Crystal record: Mg4In3Cd (P4/mmm)

Mg4In3Cd was modelled from Mg4In3Ga (P4/mmm) by replacing Ga by Cd.

Method
r2SCAN: meta-GGA DFT (VASP), gave the structure
PET-OMat-S: machine-learned potential, relaxed for itself

Computing times, on virtual CPUs of a shared AMD EPYC server
Method | k-points | One run
r2SCAN (VASP) | 13×13×3 | not given
r2SCAN (GPAW) | 13×13×3 | 4.4 min on 8 CPUs
MS1 (VASP) | 13×13×3 | not given
HSE06 (VASP) | 10×10×2 | not given
PET-OMat-S | n/a | under 1 s on 1 CPU
One run is the wall time to compute the 8-atom cell from scratch, at fixed geometry with those k-points, plus any analysis of its bands, orbitals and charges, which differs between methods. HSE06 (VASP) takes its exact exchange from every second k-point along each axis.

The density of states is a broadened average over interpolated bands, and can be 20% or more from the value at the Fermi level itself.

Structure
The crystal is tetragonal (P4/mmm). Its primitive cell in POSCAR format:
Mg4In3Cd
1.0
3.1938 0 0
0 3.1938 0
0 0 17.4345
Mg Cd In
4 1 3
Direct
0 0 0.1268
0 0 0.8732
0 0 0.3811
0 0 0.6189
0.5 0.5 0.5
0.5 0.5 0
0.5 0.5 0.2539
0.5 0.5 0.7461

Properties
Formation energy (eV/atom): r2SCAN gives −0.127, PET-OMat-S gives −0.099
Volume per atom (Å³): r2SCAN gives 22.23, PET-OMat-S gives 23.11
Bulk modulus (GPa): PET-OMat-S gives 40
Density of states at E_F (states/eV per atom): r2SCAN gives 0.33

It has no band gap in r2SCAN. It has none in HSE06 either.

Stability
At 0 K, PET-OMat-S finds no imaginary vibration in a supercell of 32 atoms.